Relaxed structures: CoPt3O6

Hydrostatic pressure was applied to CoPt3O6. The atoms and the lattice relaxed at each pressure.

CoPt3O6 (Cmmm), spin-polarized, not the ground state, relaxed in HSE06 (our DFT code):
{"group": "Cmmm", "cell": {"a": 7.058, "b": 9.901, "c": 3.156}, "sites": [["Co", "2a", 0, 0, 0], ["O", "4j", 0, 0.1506, 0.5], ["O", "8p", 0.212, 0.3714, 0], ["Pt", "2b", 0, 0.5, 0], ["Pt", "4f", 0.25, 0.25, 0.5]]}

CoPt3O6 (Cmmm), spin-polarized, not the ground state, relaxed in r2SCAN (our DFT code):
{"group": "Cmmm", "cell": {"a": 7.05, "b": 9.917, "c": 3.187}, "sites": [["Co", "2a", 0, 0, 0], ["O", "4j", 0, 0.147, 0.5], ["O", "8p", 0.2142, 0.3728, 0], ["Pt", "2b", 0, 0.5, 0], ["Pt", "4f", 0.25, 0.25, 0.5]]}

CoPt3O6 (Cmmm), spin-polarized, not the ground state, relaxed in LDA+U (VASP):
{"group": "Cmmm", "cell": {"a": 6.961, "b": 9.798, "c": 3.164}, "sites": [["Co", "2a", 0, 0, 0], ["O", "4j", 0, 0.1454, 0.5], ["O", "8p", 0.2162, 0.3735, 0], ["Pt", "2b", 0, 0.5, 0], ["Pt", "4f", 0.25, 0.25, 0.5]]}

CoPt3O6 (Cmmm), spin-polarized, not the ground state, relaxed in r2SCAN+rVV10 (our DFT code):
{"group": "Cmmm", "cell": {"a": 7.027, "b": 9.891, "c": 3.176}, "sites": [["Co", "2a", 0, 0, 0], ["O", "4j", 0, 0.1468, 0.5], ["O", "8p", 0.215, 0.3731, 0], ["Pt", "2b", 0, 0.5, 0], ["Pt", "4f", 0.25, 0.25, 0.5]]}

CoPt3O6 (Cmmm), spin-polarized, not the ground state, relaxed in MS1 (VASP):
{"group": "Cmmm", "cell": {"a": 7.076, "b": 9.947, "c": 3.189}, "sites": [["Co", "2a", 0, 0, 0], ["O", "4j", 0, 0.1477, 0.5], ["O", "8p", 0.2129, 0.3725, 0], ["Pt", "2b", 0, 0.5, 0], ["Pt", "4f", 0.25, 0.25, 0.5]]}

CoPt3O6 (Cmmm), spin-polarized, not the ground state, relaxed in r2SCANh (our DFT code):
{"group": "Cmmm", "cell": {"a": 7.046, "b": 9.894, "c": 3.165}, "sites": [["Co", "2a", 0, 0, 0], ["O", "4j", 0, 0.149, 0.5], ["O", "8p", 0.2133, 0.3722, 0], ["Pt", "2b", 0, 0.5, 0], ["Pt", "4f", 0.25, 0.25, 0.5]]}

CoPt3O6 (Cmmm), spin-polarized, not the ground state, relaxed in vdW-DF2 (SIESTA):
{"group": "Cmmm", "cell": {"a": 7.274, "b": 10.244, "c": 3.298}, "sites": [["Co", "2a", 0, 0, 0], ["O", "4j", 0, 0.1442, 0.5], ["O", "8p", 0.2147, 0.374, 0], ["Pt", "2b", 0, 0.5, 0], ["Pt", "4f", 0.25, 0.25, 0.5]]}

CoPt3O6 (Cmmm), at 2 GPa, spin-polarized, not the ground state, relaxed in HSE06 (our DFT code):
{"group": "Cmmm", "cell": {"a": 7.038, "b": 9.874, "c": 3.147}, "sites": [["Co", "2a", 0, 0, 0], ["O", "4j", 0, 0.1505, 0.5], ["O", "8p", 0.2125, 0.3716, 0], ["Pt", "2b", 0, 0.5, 0], ["Pt", "4f", 0.25, 0.25, 0.5]]}

CoPt3O6 (Cmmm), at 2 GPa, spin-polarized, not the ground state, relaxed in PBEsol (our DFT code):
{"group": "Cmmm", "cell": {"a": 6.968, "b": 9.836, "c": 3.176}, "sites": [["Co", "2a", 0, 0, 0], ["O", "4j", 0, 0.1446, 0.5], ["O", "8p", 0.2171, 0.3738, 0], ["Pt", "2b", 0, 0.5, 0], ["Pt", "4f", 0.25, 0.25, 0.5]]}

CoPt3O6 (Cmmm), at 2 GPa, spin-polarized, not the ground state, relaxed in r2SCAN (our DFT code):
{"group": "Cmmm", "cell": {"a": 7.029, "b": 9.891, "c": 3.177}, "sites": [["Co", "2a", 0, 0, 0], ["O", "4j", 0, 0.1468, 0.5], ["O", "8p", 0.2148, 0.373, 0], ["Pt", "2b", 0, 0.5, 0], ["Pt", "4f", 0.25, 0.25, 0.5]]}

CoPt3O6 (Cmmm), at 2 GPa, spin-polarized, not the ground state, relaxed in LDA+U (VASP):
{"group": "Cmmm", "cell": {"a": 6.94, "b": 9.773, "c": 3.155}, "sites": [["Co", "2a", 0, 0, 0], ["O", "4j", 0, 0.1452, 0.5], ["O", "8p", 0.2168, 0.3737, 0], ["Pt", "2b", 0, 0.5, 0], ["Pt", "4f", 0.25, 0.25, 0.5]]}

CoPt3O6 (Cmmm), at 2 GPa, spin-polarized, not the ground state, relaxed in r2SCAN+rVV10 (our DFT code):
{"group": "Cmmm", "cell": {"a": 7.006, "b": 9.866, "c": 3.167}, "sites": [["Co", "2a", 0, 0, 0], ["O", "4j", 0, 0.1466, 0.5], ["O", "8p", 0.2156, 0.3733, 0], ["Pt", "2b", 0, 0.5, 0], ["Pt", "4f", 0.25, 0.25, 0.5]]}

CoPt3O6 (Cmmm), at 2 GPa, spin-polarized, not the ground state, relaxed in MS1 (VASP):
{"group": "Cmmm", "cell": {"a": 7.053, "b": 9.92, "c": 3.179}, "sites": [["Co", "2a", 0, 0, 0], ["O", "4j", 0, 0.1475, 0.5], ["O", "8p", 0.2135, 0.3727, 0], ["Pt", "2b", 0, 0.5, 0], ["Pt", "4f", 0.25, 0.25, 0.5]]}

CoPt3O6 (Cmmm), at 2 GPa, spin-polarized, not the ground state, relaxed in r2SCANh (our DFT code):
{"group": "Cmmm", "cell": {"a": 7.024, "b": 9.868, "c": 3.156}, "sites": [["Co", "2a", 0, 0, 0], ["O", "4j", 0, 0.1488, 0.5], ["O", "8p", 0.2139, 0.3724, 0], ["Pt", "2b", 0, 0.5, 0], ["Pt", "4f", 0.25, 0.25, 0.5]]}

CoPt3O6 (Cmmm), at 4 GPa, spin-polarized, not the ground state, relaxed in HSE06 (our DFT code):
{"group": "Cmmm", "cell": {"a": 7.017, "b": 9.849, "c": 3.138}, "sites": [["Co", "2a", 0, 0, 0], ["O", "4j", 0, 0.1503, 0.5], ["O", "8p", 0.2131, 0.3719, 0], ["Pt", "2b", 0, 0.5, 0], ["Pt", "4f", 0.25, 0.25, 0.5]]}

CoPt3O6 (Cmmm), at 4 GPa, spin-polarized, not the ground state, relaxed in PBEsol (our DFT code):
{"group": "Cmmm", "cell": {"a": 6.946, "b": 9.811, "c": 3.167}, "sites": [["Co", "2a", 0, 0, 0], ["O", "4j", 0, 0.1444, 0.5], ["O", "8p", 0.2177, 0.3741, 0], ["Pt", "2b", 0, 0.5, 0], ["Pt", "4f", 0.25, 0.25, 0.5]]}

CoPt3O6 (Cmmm), at 4 GPa, spin-polarized, not the ground state, relaxed in r2SCAN (our DFT code):
{"group": "Cmmm", "cell": {"a": 7.008, "b": 9.866, "c": 3.168}, "sites": [["Co", "2a", 0, 0, 0], ["O", "4j", 0, 0.1467, 0.5], ["O", "8p", 0.2154, 0.3732, 0], ["Pt", "2b", 0, 0.5, 0], ["Pt", "4f", 0.25, 0.25, 0.5]]}

CoPt3O6 (Cmmm), at 4 GPa, spin-polarized, not the ground state, relaxed in LDA+U (VASP):
{"group": "Cmmm", "cell": {"a": 6.921, "b": 9.75, "c": 3.147}, "sites": [["Co", "2a", 0, 0, 0], ["O", "4j", 0, 0.145, 0.5], ["O", "8p", 0.2173, 0.3739, 0], ["Pt", "2b", 0, 0.5, 0], ["Pt", "4f", 0.25, 0.25, 0.5]]}

CoPt3O6 (Cmmm), at 4 GPa, spin-polarized, not the ground state, relaxed in r2SCAN+rVV10 (our DFT code):
{"group": "Cmmm", "cell": {"a": 6.986, "b": 9.841, "c": 3.158}, "sites": [["Co", "2a", 0, 0, 0], ["O", "4j", 0, 0.1465, 0.5], ["O", "8p", 0.2161, 0.3736, 0], ["Pt", "2b", 0, 0.5, 0], ["Pt", "4f", 0.25, 0.25, 0.5]]}

CoPt3O6 (Cmmm), at 4 GPa, spin-polarized, not the ground state, relaxed in MS1 (VASP):
{"group": "Cmmm", "cell": {"a": 7.032, "b": 9.894, "c": 3.169}, "sites": [["Co", "2a", 0, 0, 0], ["O", "4j", 0, 0.1474, 0.5], ["O", "8p", 0.2141, 0.373, 0], ["Pt", "2b", 0, 0.5, 0], ["Pt", "4f", 0.25, 0.25, 0.5]]}

CoPt3O6 (Cmmm), at 4 GPa, spin-polarized, not the ground state, relaxed in r2SCANh (our DFT code):
{"group": "Cmmm", "cell": {"a": 7.004, "b": 9.843, "c": 3.147}, "sites": [["Co", "2a", 0, 0, 0], ["O", "4j", 0, 0.1487, 0.5], ["O", "8p", 0.2144, 0.3727, 0], ["Pt", "2b", 0, 0.5, 0], ["Pt", "4f", 0.25, 0.25, 0.5]]}

CoPt3O6 (Cmmm), at 8 GPa, spin-polarized, not the ground state, relaxed in HSE06 (our DFT code):
{"group": "Cmmm", "cell": {"a": 6.979, "b": 9.8, "c": 3.122}, "sites": [["Co", "2a", 0, 0, 0], ["O", "4j", 0, 0.1501, 0.5], ["O", "8p", 0.2141, 0.3724, 0], ["Pt", "2b", 0, 0.5, 0], ["Pt", "4f", 0.25, 0.25, 0.5]]}

CoPt3O6 (Cmmm), at 8 GPa, spin-polarized, not the ground state, relaxed in PBEsol (our DFT code):
{"group": "Cmmm", "cell": {"a": 6.907, "b": 9.764, "c": 3.149}, "sites": [["Co", "2a", 0, 0, 0], ["O", "4j", 0, 0.144, 0.5], ["O", "8p", 0.2188, 0.3745, 0], ["Pt", "2b", 0, 0.5, 0], ["Pt", "4f", 0.25, 0.25, 0.5]]}

CoPt3O6 (Cmmm), at 8 GPa, spin-polarized, not the ground state, relaxed in r2SCAN (our DFT code):
{"group": "Cmmm", "cell": {"a": 6.968, "b": 9.818, "c": 3.15}, "sites": [["Co", "2a", 0, 0, 0], ["O", "4j", 0, 0.1464, 0.5], ["O", "8p", 0.2164, 0.3737, 0], ["Pt", "2b", 0, 0.5, 0], ["Pt", "4f", 0.25, 0.25, 0.5]]}

CoPt3O6 (Cmmm), at 8 GPa, spin-polarized, not the ground state, relaxed in LDA+U (VASP):
{"group": "Cmmm", "cell": {"a": 6.884, "b": 9.706, "c": 3.13}, "sites": [["Co", "2a", 0, 0, 0], ["O", "4j", 0, 0.1447, 0.5], ["O", "8p", 0.2184, 0.3744, 0], ["Pt", "2b", 0, 0.5, 0], ["Pt", "4f", 0.25, 0.25, 0.5]]}

CoPt3O6 (Cmmm), at 8 GPa, spin-polarized, not the ground state, relaxed in r2SCAN+rVV10 (our DFT code):
{"group": "Cmmm", "cell": {"a": 6.948, "b": 9.795, "c": 3.141}, "sites": [["Co", "2a", 0, 0, 0], ["O", "4j", 0, 0.1462, 0.5], ["O", "8p", 0.2172, 0.374, 0], ["Pt", "2b", 0, 0.5, 0], ["Pt", "4f", 0.25, 0.25, 0.5]]}

CoPt3O6 (Cmmm), at 8 GPa, spin-polarized, not the ground state, relaxed in MS1 (VASP):
{"group": "Cmmm", "cell": {"a": 6.991, "b": 9.845, "c": 3.151}, "sites": [["Co", "2a", 0, 0, 0], ["O", "4j", 0, 0.1471, 0.5], ["O", "8p", 0.2152, 0.3735, 0], ["Pt", "2b", 0, 0.5, 0], ["Pt", "4f", 0.25, 0.25, 0.5]]}

CoPt3O6 (Cmmm), at 8 GPa, spin-polarized, not the ground state, relaxed in r2SCANh (our DFT code):
{"group": "Cmmm", "cell": {"a": 6.969, "b": 9.797, "c": 3.129}, "sites": [["Co", "2a", 0, 0, 0], ["O", "4j", 0, 0.1484, 0.5], ["O", "8p", 0.2154, 0.3731, 0], ["Pt", "2b", 0, 0.5, 0], ["Pt", "4f", 0.25, 0.25, 0.5]]}

CoPt3O6 (Cmmm), at 8 GPa, spin-polarized, not the ground state, relaxed in vdW-DF2 (SIESTA):
{"group": "Cmmm", "cell": {"a": 7.165, "b": 10.116, "c": 3.251}, "sites": [["Co", "2a", 0, 0, 0], ["O", "4j", 0, 0.1438, 0.5], ["O", "8p", 0.2173, 0.3749, 0], ["Pt", "2b", 0, 0.5, 0], ["Pt", "4f", 0.25, 0.25, 0.5]]}
